Relaxed structures: SrHfRu2Si2

One point defect at a time was put into SrHfRu2Si2: Si-on-Ru antisite; Hf vacancy; Ru-on-Hf antisite. The perfect cell has 24 atoms. Its lattice was held, and the atoms relaxed.

SrHfRu2Si2 (P4mm), relaxed in PBE (Quantum ESPRESSO):
{"group": "P4mm", "cell": {"a": 4.153, "c": 7.148}, "sites": [["Hf", "1b", 0.5, 0.5, 0.7325], ["Ru", "2c", 0, 0.5, 0.9779], ["Si", "1a", 0, 0, 0.803], ["Si", "1b", 0.5, 0.5, 0.162], ["Sr", "1a", 0, 0, 0.3467]]}

A neutral Si-on-Ru antisite in SrHfRu2Si2 (P4mm), 24-atom cell, relaxed in PBE (Quantum ESPRESSO):
{"group": "Imm2", "cell": {"a": 8.306, "b": 8.306, "c": 14.296}, "sites": [["Hf", "4c", 0.2309, 0, 0.3852], ["Hf", "4c", 0.2387, 0, 0.887], ["Ru", "2a", 0, 0, 0.756], ["Ru", "2b", 0, 0.5, 0.2728], ["Ru", "2b", 0, 0.5, 0.7637], ["Ru", "8e", 0.2451, 0.2457, 0.2617], ["Si", "2a", 0, 0, 0.2437], ["Si", "4c", 0.2361, 0.5, 0.6614], ["Si", "4c", 0.2422, 0.5, 0.1705], ["Si", "4d", 0, 0.2468, 0.3545], ["Si", "4d", 0, 0.2492, 0.847], ["Sr", "4d", 0, 0.2435, 0.5774], ["Sr", "4d", 0, 0.2554, 0.0755]]}

A neutral Hf vacancy in SrHfRu2Si2 (P4mm), 24-atom cell, relaxed in PBE (Quantum ESPRESSO):
{"group": "I4mm", "cell": {"a": 8.306, "c": 14.296}, "sites": [["Hf", "2a", 0, 0, 0.6337], ["Hf", "4b", 0, 0.5, 0.1312], ["Ru", "8d", 0, 0.2484, 0.5085], ["Ru", "8d", 0, 0.2496, 0.0128], ["Si", "2a", 0, 0, 0.4233], ["Si", "2a", 0, 0, 0.9275], ["Si", "4b", 0, 0.5, 0.4219], ["Si", "8c", 0.2489, 0.2489, 0.5966], ["Sr", "8c", 0.2475, 0.2475, 0.8262]]}

A neutral Ru-on-Hf antisite in SrHfRu2Si2 (P4mm), 24-atom cell, relaxed in PBE (Quantum ESPRESSO):
{"group": "I4mm", "cell": {"a": 8.306, "c": 14.296}, "sites": [["Hf", "2a", 0, 0, 0.6413], ["Hf", "4b", 0, 0.5, 0.134], ["Ru", "2a", 0, 0, 0.1358], ["Ru", "8d", 0, 0.2473, 0.997], ["Ru", "8d", 0, 0.251, 0.5249], ["Si", "2a", 0, 0, 0.4378], ["Si", "2a", 0, 0, 0.9026], ["Si", "4b", 0, 0.5, 0.418], ["Si", "8c", 0.2263, 0.2263, 0.0973], ["Sr", "8c", 0.2406, 0.2406, 0.3255]]}
